Relaxed structures: RhCuAl4

In RhCuAl4, one Cu atom in 4 was replaced by Li or Mn. All runs used one cell of 24 atoms, in which the atoms and the lattice relaxed.

Li substituting for Cu in RhCuAl4 (I422), 1 in 4, relaxed in PBEsol (VASP):
{"group": "I422", "cell": {"a": 8.478, "c": 9.976}, "sites": [["Al", "16k", 0.0846, 0.2497, 0.3752], ["Al", "16k", 0.0865, 0.2531, 0.8711], ["Cu", "2b", 0, 0, 0.5], ["Cu", "4d", 0, 0.5, 0.25], ["Li", "2a", 0, 0, 0], ["Rh", "4c", 0, 0.5, 0], ["Rh", "4e", 0, 0, 0.2463]]}

Mn substituting for Cu in RhCuAl4 (I422), 1 in 4, spin-polarized, relaxed in PBEsol (VASP):
{"group": "I422", "cell": {"a": 8.442, "c": 10.079}, "sites": [["Al", "16k", 0.078, 0.2496, 0.372], ["Al", "16k", 0.0853, 0.2475, 0.88], ["Cu", "2b", 0, 0, 0.5], ["Cu", "4d", 0, 0.5, 0.25], ["Mn", "2a", 0, 0, 0], ["Rh", "4c", 0, 0.5, 0], ["Rh", "4e", 0, 0, 0.2499]]}
